Relaxed structures from a DFT study of interstitial Cr in RuSi (P213)

They can include metastable forms and reference structures, such as a clean host or a free molecule. Learned potentials proposed many of the starting structures, and made any amorphous part.

A periodic cell (CrRu36Si36, charge +2, net moment 2 μB), relaxed in HSE06:
73
Lattice="0 -4.7051 -9.4102 -9.4102 0 4.7051 -4.7051 9.4102 0" pbc="T T T"
Ru -5.25 2.943 -7.635
Si -2.807 -2.758 -7.458
Si -5.058 -4.328 -6.668
Si -5.108 0.427 -6.673
Si -5.13 5.109 -6.645
Ru -2.925 -0.554 -6.463
Ru -7.587 -0.528 -6.482
Ru -7.592 4.153 -6.488
Si -9.403 -1.773 -5.404
Ru -6.377 -2.987 -5.339
Ru -1.766 -2.902 -5.277
Ru -6.433 1.869 -5.293
Ru -11.173 1.801 -5.243
Si -4.247 -1.964 -5.094
Si -8.983 2.816 -5.094
Si -4.266 2.787 -5.078
Si -1.922 -0.41 -4.28
Si -6.366 -0.158 -4.32
Si -11.327 4.291 -4.304
Si -6.611 4.313 -4.288
Si -11.392 -0.36 -4.25
Ru -8.837 -4.077 -4.135
Ru -8.82 0.629 -4.121
Ru -4.11 0.569 -4.124
Ru -8.793 5.262 -4.115
Ru -4.132 5.281 -4.109
Cr -7.813 -1.704 -3.985
Ru -10.04 -1.765 -2.937
Ru -5.263 -1.832 -2.862
Ru -9.976 2.94 -2.891
Ru -5.259 2.922 -2.898
Ru -5.271 7.622 -2.901
Si -12.163 1.941 -2.752
Si -2.793 1.959 -2.769
Si -7.46 1.967 -2.743
Si -7.459 6.638 -2.741
Si -7.388 -3.051 -2.407
Si -9.82 0.425 -1.91
Si -5.097 0.386 -1.898
Si -9.75 5.115 -1.893
Si -5.102 5.116 -1.919
Ru -2.922 -0.595 -1.776
Ru -12.313 4.115 -1.755
Ru -7.595 4.132 -1.756
Ru -2.904 4.149 -1.76
Ru -7.629 -0.604 -1.715
Ru -1.872 1.732 -0.602
Ru -11.191 1.785 -0.555
Ru -6.494 1.758 -0.565
Ru -6.471 6.487 -0.557
Si -9.012 -1.925 -0.356
Si -8.984 2.756 -0.418
Si -4.306 2.754 -0.418
Ru -11.129 6.444 -0.423
Si -8.956 7.462 -0.373
Si -4.287 7.488 -0.403
Si -6.624 4.3 0.434
Si -6.644 8.975 0.41
Si -6.636 -0.414 0.469
Si -11.371 4.272 0.455
Ru -4.135 0.547 0.566
Ru -8.838 0.582 0.598
Ru -8.798 5.277 0.598
Ru -4.128 5.295 0.579
Ru -9.983 2.922 1.755
Ru -5.248 2.92 1.765
Ru -9.948 7.618 1.824
Si -7.433 1.945 1.942
Si -7.433 6.666 1.932
Si -12.167 6.651 1.982
Si -9.809 5.184 2.742
Si -9.819 0.382 2.785
Ru -12.318 8.839 2.936

A periodic cell (CrRu36Si36, charge +2, net moment 2 μB), relaxed in DD-RSH-CAM:
73
Lattice="0 -4.7051 -9.4102 -9.4102 0 4.7051 -4.7051 9.4102 0" pbc="T T T"
Ru -5.276 2.964 -7.642
Si -2.746 -2.773 -7.484
Si -5.297 0.714 -7.059
Si -5.141 -4.342 -6.667
Si -5.09 5.127 -6.654
Ru -7.662 -0.567 -6.468
Ru -2.96 -0.581 -6.488
Ru -7.632 4.144 -6.503
Cr -5.342 -0.715 -5.45
Ru -6.451 -2.986 -5.268
Ru -11.181 1.798 -5.278
Ru -1.746 -2.964 -5.242
Ru -6.535 1.793 -5.243
Si -9.016 -1.96 -5.107
Si -8.996 2.766 -5.086
Si -4.291 2.762 -5.073
Si -3.992 -2.32 -5.04
Si -11.323 -0.415 -4.284
Si -1.94 -0.419 -4.264
Si -11.347 4.232 -4.284
Si -6.607 4.218 -4.304
Ru -8.808 -4.145 -4.158
Ru -8.929 0.58 -4.091
Ru -8.799 5.113 -4.071
Ru -4.128 5.248 -4.12
Si -6.914 -0.401 -3.999
Ru -4.066 0.631 -4.019
Ru -5.231 -1.858 -2.904
Ru -9.979 -1.825 -2.896
Ru -9.995 2.882 -2.869
Ru -5.271 2.912 -2.874
Ru -5.287 7.59 -2.9
Si -7.464 -2.806 -2.739
Si -12.165 1.923 -2.748
Si -7.495 1.958 -2.742
Si -2.723 1.97 -2.712
Si -7.474 6.597 -2.694
Si -9.867 0.369 -1.893
Si -5.104 0.387 -1.888
Si -9.834 5.072 -1.887
Si -5.11 5.107 -1.929
Ru -12.343 4.117 -1.769
Ru -2.886 4.145 -1.775
Ru -7.633 -0.59 -1.742
Ru -2.913 -0.589 -1.746
Ru -7.631 4.111 -1.744
Ru -6.51 1.749 -0.554
Ru -11.207 6.466 -0.558
Ru -11.202 1.768 -0.538
Ru -1.779 1.771 -0.541
Ru -6.498 6.467 -0.536
Si -8.989 -1.966 -0.37
Si -9.012 2.732 -0.395
Si -4.298 2.755 -0.449
Si -9.011 7.44 -0.415
Si -4.307 7.495 -0.444
Si -6.658 -0.426 0.436
Si -6.696 4.244 0.39
Si -11.352 4.269 0.422
Si -6.667 9.007 0.416
Ru -4.079 5.308 0.481
Ru -8.866 0.542 0.579
Ru -4.157 0.577 0.571
Ru -8.863 5.25 0.589
Ru -5.285 2.929 1.731
Ru -9.966 2.895 1.798
Ru -9.985 7.606 1.779
Si -7.492 1.915 1.943
Si -12.174 6.633 1.943
Si -7.542 6.692 1.935
Si -9.831 0.389 2.777
Si -9.854 5.106 2.769
Ru -12.326 8.84 2.91
